Relaxed structures: NiCu2Al

In NiCu2Al, one Al atom in 8 was replaced by Ge, In or Hg. All runs used one cell of 32 atoms, in which the atoms and the lattice relaxed.

NiCu2Al (P4/mmm), relaxed in PBEsol:
{"group": "P4/mmm", "cell": {"a": 3.531, "c": 3.702}, "sites": [["Al", "1c", 0.5, 0.5, 0], ["Cu", "2e", 0, 0.5, 0.5], ["Ni", "1a", 0, 0, 0]]}

NiCu2Al (P4/mmm), relaxed in HSE06:
{"group": "P4/mmm", "cell": {"a": 3.533, "c": 3.802}, "sites": [["Al", "1c", 0.5, 0.5, 0], ["Cu", "2e", 0, 0.5, 0.5], ["Ni", "1a", 0, 0, 0]]}

Ge substituting for Al in NiCu2Al (P4/mmm), 1 in 8, relaxed in r2SCAN:
{"group": "I4/mmm", "cell": {"a": 9.991, "c": 7.468}, "sites": [["Al", "2b", 0, 0, 0.5], ["Al", "4c", 0, 0.5, 0], ["Al", "8h", 0.2488, 0.2488, 0.5], ["Cu", "16k", 0.125, 0.375, 0.25], ["Cu", "16m", 0.1255, 0.1255, 0.2509], ["Ge", "2a", 0, 0, 0], ["Ni", "8i", 0, 0.2485, 0], ["Ni", "8j", 0, 0.2497, 0.5]]}

Ge substituting for Al in NiCu2Al (P4/mmm), 1 in 8, relaxed in PBEsol:
{"group": "I4/mmm", "cell": {"a": 9.982, "c": 7.427}, "sites": [["Al", "2b", 0, 0, 0.5], ["Al", "4c", 0, 0.5, 0], ["Al", "8h", 0.249, 0.249, 0.5], ["Cu", "16k", 0.125, 0.375, 0.25], ["Cu", "16m", 0.1254, 0.1254, 0.2509], ["Ge", "2a", 0, 0, 0], ["Ni", "8i", 0, 0.2485, 0], ["Ni", "8j", 0, 0.2498, 0.5]]}

Ge substituting for Al in NiCu2Al (P4/mmm), 1 in 8, relaxed in HSE06:
{"group": "I4/mmm", "cell": {"a": 9.988, "c": 7.631}, "sites": [["Al", "2b", 0, 0, 0.5], ["Al", "4c", 0, 0.5, 0], ["Al", "8h", 0.2485, 0.2485, 0.5], ["Cu", "16k", 0.125, 0.375, 0.25], ["Cu", "16m", 0.1254, 0.1254, 0.2509], ["Ge", "2a", 0, 0, 0], ["Ni", "8i", 0, 0.2478, 0], ["Ni", "8j", 0, 0.2498, 0.5]]}

In substituting for Al in NiCu2Al (P4/mmm), 1 in 8, relaxed in r2SCAN:
{"group": "I4/mmm", "cell": {"a": 10.054, "c": 7.496}, "sites": [["Al", "2b", 0, 0, 0.5], ["Al", "4c", 0, 0.5, 0], ["Al", "8h", 0.2485, 0.2485, 0], ["Cu", "16k", 0.1246, 0.3754, 0.25], ["Cu", "16m", 0.1276, 0.1276, 0.2564], ["In", "2a", 0, 0, 0], ["Ni", "8i", 0, 0.2582, 0], ["Ni", "8j", 0, 0.2511, 0.5]]}

In substituting for Al in NiCu2Al (P4/mmm), 1 in 8, relaxed in PBEsol:
{"group": "I4/mmm", "cell": {"a": 10.046, "c": 7.452}, "sites": [["Al", "2b", 0, 0, 0.5], ["Al", "4c", 0, 0.5, 0], ["Al", "8h", 0.2487, 0.2487, 0], ["Cu", "16k", 0.1247, 0.3753, 0.25], ["Cu", "16m", 0.1275, 0.1275, 0.2561], ["In", "2a", 0, 0, 0], ["Ni", "8i", 0, 0.2578, 0], ["Ni", "8j", 0, 0.251, 0.5]]}

In substituting for Al in NiCu2Al (P4/mmm), 1 in 8, relaxed in HSE06:
{"group": "I4/mmm", "cell": {"a": 10.051, "c": 7.665}, "sites": [["Al", "2b", 0, 0, 0.5], ["Al", "4c", 0, 0.5, 0], ["Al", "8h", 0.2487, 0.2487, 0], ["Cu", "16k", 0.1247, 0.3753, 0.25], ["Cu", "16m", 0.1273, 0.1273, 0.2561], ["In", "2a", 0, 0, 0], ["Ni", "8i", 0, 0.2596, 0], ["Ni", "8j", 0, 0.2513, 0.5]]}

Hg substituting for Al in NiCu2Al (P4/mmm), 1 in 8, relaxed in r2SCAN:
{"group": "I4/mmm", "cell": {"a": 10.064, "c": 7.488}, "sites": [["Al", "2b", 0, 0, 0.5], ["Al", "4c", 0, 0.5, 0], ["Al", "8h", 0.2489, 0.2489, 0], ["Cu", "16k", 0.1247, 0.3753, 0.25], ["Cu", "16m", 0.1278, 0.1278, 0.2563], ["Hg", "2a", 0, 0, 0], ["Ni", "8i", 0, 0.2599, 0], ["Ni", "8j", 0, 0.2509, 0.5]]}

Hg substituting for Al in NiCu2Al (P4/mmm), 1 in 8, relaxed in PBEsol:
{"group": "I4/mmm", "cell": {"a": 10.058, "c": 7.436}, "sites": [["Al", "2b", 0, 0, 0.5], ["Al", "4c", 0, 0.5, 0], ["Al", "8h", 0.2489, 0.2489, 0], ["Cu", "16k", 0.1247, 0.3753, 0.25], ["Cu", "16m", 0.1277, 0.1277, 0.2559], ["Hg", "2a", 0, 0, 0], ["Ni", "8i", 0, 0.2592, 0], ["Ni", "8j", 0, 0.2508, 0.5]]}

Hg substituting for Al in NiCu2Al (P4/mmm), 1 in 8, relaxed in HSE06:
{"group": "I4/mmm", "cell": {"a": 10.05, "c": 7.67}, "sites": [["Al", "2b", 0, 0, 0.5], ["Al", "4c", 0, 0.5, 0], ["Al", "8h", 0.2489, 0.2489, 0], ["Cu", "16k", 0.1248, 0.3752, 0.25], ["Cu", "16m", 0.1274, 0.1274, 0.256], ["Hg", "2a", 0, 0, 0], ["Ni", "8i", 0, 0.2618, 0], ["Ni", "8j", 0, 0.2511, 0.5]]}
